Relaxed structures: ThNF

In ThNF, every Th atom was replaced by Ce or Hf. Each began in the structure of ThNF, and the atoms and the lattice relaxed within its symmetry.

ThNF (R-3m), relaxed in HSE06:
{"group": "R-3m", "cell": {"a": 3.997, "c": 20.309}, "sites": [["F", "6c", 0, 0, 0.3684], ["N", "6c", 0, 0, 0.1226], ["Th", "6c", 0, 0, 0.2381]]}

ThNF (R-3m), relaxed in PBEsol:
{"group": "R-3m", "cell": {"a": 3.974, "c": 20.186}, "sites": [["F", "6c", 0, 0, 0.3686], ["N", "6c", 0, 0, 0.1227], ["Th", "6c", 0, 0, 0.2388]]}

ThNF (R-3m), relaxed in r2SCAN+D3(BJ):
{"group": "R-3m", "cell": {"a": 4.0, "c": 20.268}, "sites": [["F", "6c", 0, 0, 0.3679], ["N", "6c", 0, 0, 0.1221], ["Th", "6c", 0, 0, 0.2389]]}

CeNF (R-3m), relaxed in HSE06:
{"group": "R-3m", "cell": {"a": 3.869, "c": 19.707}, "sites": [["Ce", "6c", 0, 0, 0.2375], ["F", "6c", 0, 0, 0.3702], ["N", "6c", 0, 0, 0.1249]]}

CeNF (R-3m), relaxed in PBEsol:
{"group": "R-3m", "cell": {"a": 3.854, "c": 19.755}, "sites": [["Ce", "6c", 0, 0, 0.239], ["F", "6c", 0, 0, 0.3702], ["N", "6c", 0, 0, 0.1248]]}

CeNF (R-3m), relaxed in r2SCAN:
{"group": "R-3m", "cell": {"a": 3.888, "c": 19.83}, "sites": [["Ce", "6c", 0, 0, 0.239], ["F", "6c", 0, 0, 0.3696], ["N", "6c", 0, 0, 0.1243]]}

CeNF (R-3m), relaxed in r2SCAN+D3(BJ):
{"group": "R-3m", "cell": {"a": 3.877, "c": 19.763}, "sites": [["Ce", "6c", 0, 0, 0.2392], ["F", "6c", 0, 0, 0.3693], ["N", "6c", 0, 0, 0.124]]}

HfNF (R-3m), relaxed in r2SCAN+D3(BJ):
{"group": "R-3m", "cell": {"a": 3.616, "c": 18.158}, "sites": [["F", "6c", 0, 0, 0.366], ["Hf", "6c", 0, 0, 0.2364], ["N", "6c", 0, 0, 0.119]]}

CeNF (R-3m), held on the lattice of ThNF, relaxed in HSE06:
{"group": "R-3m", "cell": {"a": 3.997, "c": 20.31}, "sites": [["Ce", "6c", 0, 0, 0.2339], ["F", "6c", 0, 0, 0.3762], ["N", "6c", 0, 0, 0.1285]]}

CeNF (R-3m), held on the lattice of ThNF, relaxed in PBEsol:
{"group": "R-3m", "cell": {"a": 3.974, "c": 20.186}, "sites": [["Ce", "6c", 0, 0, 0.2369], ["F", "6c", 0, 0, 0.3737], ["N", "6c", 0, 0, 0.1267]]}

CeNF (R-3m), held on the lattice of ThNF, relaxed in r2SCAN:
{"group": "R-3m", "cell": {"a": 4.008, "c": 20.325}, "sites": [["Ce", "6c", 0, 0, 0.2367], ["F", "6c", 0, 0, 0.3731], ["N", "6c", 0, 0, 0.1266]]}

CeNF (R-3m), held on the lattice of ThNF, relaxed in r2SCAN+D3(BJ):
{"group": "R-3m", "cell": {"a": 4.0, "c": 20.266}, "sites": [["Ce", "6c", 0, 0, 0.237], ["F", "6c", 0, 0, 0.3725], ["N", "6c", 0, 0, 0.1262]]}
